Computed properties of CuZn4O5 (Immm)

CuZn4O5 was modelled from MgZn4O5 (Immm; itself made from ZnO by substitution) by replacing Mg by Cu.

How was it computed?
The geometry is from r2SCAN (VASP, 520 eV cutoff) under symmetry constraints. Values from PBEsol (GPAW) follow a separate relaxation.

Computing times, on virtual CPUs of a shared Intel Xeon server
Method | k-points | One run
r2SCAN (VASP) | 11×11×11 | not given
PBEsol (GPAW) | 11×11×11 | 36 min on 8 CPUs
One run is the wall time to compute the 10-atom cell from scratch, at fixed geometry with those k-points, plus any analysis of its bands, orbitals and charges, which differs between methods.

A machine-learned potential finds that this structure, once disturbed, distorts and gains at least 32 meV per atom. r2SCAN often misses the gap of magnetic compounds like this one. The density of states is a broadened average over interpolated bands, and can be 20% or more from the value at the Fermi level itself. The spins were started parallel, and another order may lie lower.

Where are the atoms?
The crystal is orthorhombic (Immm). Its primitive cell in JSON:
{"lattice_angstrom": [[0.0, -3.0116, 0.0], [-4.2796, 0.0, 0.0], [2.1398, 1.5058, -7.5264]], "species": ["O", "O", "O", "O", "O", "Cu", "Zn", "Zn", "Zn", "Zn"], "fractional": [[0.2002, 0.7002, 0.4004], [0.5995, 0.0995, 0.199], [0.0, 0.5, 0.0], [0.4005, 0.9005, 0.801], [0.7998, 0.2998, 0.5996], [0.0, 0.0, 0.0], [0.401, 0.401, 0.802], [0.8005, 0.8005, 0.6009], [0.1995, 0.1995, 0.3991], [0.599, 0.599, 0.198]]}

What does the calculation predict?
Method | Formation energy (eV/atom) | Spin moment per atom (μB) | Volume per atom (Å³) | Density of states at E_F (states/eV per atom)
r2SCAN | −1.354 | 0.10 | 9.70 | 0.21
PBEsol | −1.153 | 0.10 | 9.62 | 0.26

It has no band gap in r2SCAN, and the states at the Fermi level are mainly Cu d and O p.

What is known of its stability?
At 0 K, the machine-learned potential MACE-MPA-0 finds it unstable, with imaginary vibration at the zone centre (down to 139i cm⁻¹).